Relaxed structures: Ga2Al3Sb4As

One point defect at a time was put into Ga2Al3Sb4As: Sb-on-Al antisite (site 2 of 3); Sb vacancy (site 2 of 4); Al interstitial. The perfect cell has 30 atoms. Its lattice was held, and the atoms relaxed.

Ga2Al3Sb4As (Cm), relaxed in PBE (VASP):
{"group": "Cm", "cell": {"a": 7.527, "b": 4.346, "c": 17.868, "beta": 98.07}, "sites": [["Al", "2a", 0.1036, 0.5, 0.8101], ["Al", "2a", 0.2014, 0, 0.6051], ["Al", "2a", 0.3, 0.5, 0.3999], ["As", "2a", 0.1502, 0.5, 0.9503], ["Ga", "2a", 0.3983, 0, 0.1953], ["Ga", "2a", 0.4967, 0.5, 0.9902], ["Sb", "2a", 0.0475, 0, 0.1428], ["Sb", "2a", 0.2526, 0, 0.757], ["Sb", "2a", 0.3504, 0.5, 0.5521], ["Sb", "2a", 0.4491, 0, 0.3471]]}

A neutral Sb-on-Al antisite (site 2 of 3) in Ga2Al3Sb4As (Cm), 30-atom cell, spin-polarized, relaxed in PBE (VASP):
30
Lattice="0 -7.5272 0 -6.5187 3.7636 0 2.1729 -1.2545 -17.6911" pbc="T T T"
Sb -0.004 -5.026 -15.154
Sb -2.168 -1.247 -15.154
Sb -4.338 2.505 -15.18
Ga -4.343 -2.518 -14.286
Ga 0.009 -2.507 -14.286
Ga -2.184 1.261 -14.263
Sb -4.349 -2.514 -11.602
Sb 0.003 -2.504 -11.602
Sb -2.189 1.264 -11.591
Al -2.166 -3.752 -10.705
Al -4.352 -0.012 -10.705
Al -0.016 0.009 -10.718
Sb -0.181 0.104 -8.051
Sb -1.996 -3.66 -8.036
Sb -4.347 -0.205 -8.036
Al -0.003 -5.021 -6.954
Al -2.172 -1.251 -6.954
Sb -4.351 2.512 -6.958
Sb 0.009 -5.026 -4.277
Sb -2.162 -1.258 -4.277
Sb -4.332 2.501 -3.979
Al -4.336 -2.47 -3.29
Al -0.029 -2.537 -3.29
Al -2.125 1.227 -3.282
As -4.349 -2.486 -0.83
As -0.021 -2.518 -0.83
As -2.16 1.247 -0.821
Ga 0.001 0 -0.162
Ga -2.182 -3.761 -0.143
Ga -4.353 0.007 -0.143

A neutral Sb vacancy (site 2 of 4) in Ga2Al3Sb4As (Cm), 30-atom cell, spin-polarized, relaxed in PBE (VASP):
29
Lattice="0 -7.5272 0 -6.5187 3.7636 0 2.1729 -1.2545 -17.6911" pbc="T T T"
Sb -4.347 -4.995 -15.113
Sb -0.021 -5.029 -15.113
Sb -2.159 -1.262 -15.132
Ga -4.345 -2.467 -14.174
Ga 0.028 -2.525 -14.176
Ga -2.209 1.233 -14.174
Sb -4.344 -2.459 -11.432
Sb 0.039 -2.531 -11.435
Sb -2.216 1.228 -11.432
Al 0.001 -7.526 -10.56
Al -2.174 -3.765 -10.56
Al -4.35 0.003 -10.309
Sb 0.005 -7.517 -7.88
Sb -2.179 -3.773 -7.88
Al 0.289 -4.837 -7.152
Al -4.358 2.169 -7.152
Al -2.444 -1.098 -7.142
Sb 0.035 -4.995 -4.417
Sb -2.199 -1.24 -4.409
Sb -4.349 2.467 -4.417
Al -2.166 -6.27 -3.44
Al -4.345 -2.516 -3.44
Al 0 -2.509 -3.418
As -2.158 -6.263 -0.921
As -4.346 -2.526 -0.921
As -0.011 -2.503 -0.9
Ga 0.001 -7.52 -0.168
Ga -2.179 -3.768 -0.168
Ga -4.339 -0.004 -0.196

A neutral Al interstitial in Ga2Al3Sb4As (Cm), 30-atom cell, relaxed in PBE (VASP):
31
Lattice="0 -7.5272 0 -6.5187 3.7636 0 2.1729 -1.2545 -17.6911" pbc="T T T"
Sb 0.061 -5.071 -15.267
Sb -2.226 -1.302 -15.274
Sb -4.346 2.406 -15.241
Ga -2.061 -6.286 -14.297
Al -4.341 -2.657 -14.277
Ga -0.111 -2.526 -14.302
Ga -4.337 -0.032 -13.356
Sb -4.349 -2.634 -11.535
Sb -0.049 -2.576 -11.53
Sb -2.134 1.186 -11.522
Al -2.181 -3.849 -10.569
Al -4.35 -0.086 -10.575
Al -0.002 -0.091 -10.568
Sb -2.17 -3.849 -7.905
Sb -4.347 -0.086 -7.9
Sb 0.007 -0.083 -7.903
Al 0 -5.105 -6.984
Al -2.17 -1.339 -6.997
Al -4.341 2.423 -6.99
Sb -0.001 -5.107 -4.31
Sb -2.176 -1.34 -4.323
Sb -4.342 2.419 -4.322
Al -4.344 -2.601 -3.404
Al -0.003 -2.589 -3.412
Al -2.175 1.165 -3.396
As -4.34 -2.614 -0.932
As -0.003 -2.585 -0.944
As -2.173 1.162 -0.924
Ga -2.169 -3.85 -0.286
Ga -4.357 -0.087 -0.292
Ga -0.001 -0.09 -0.262
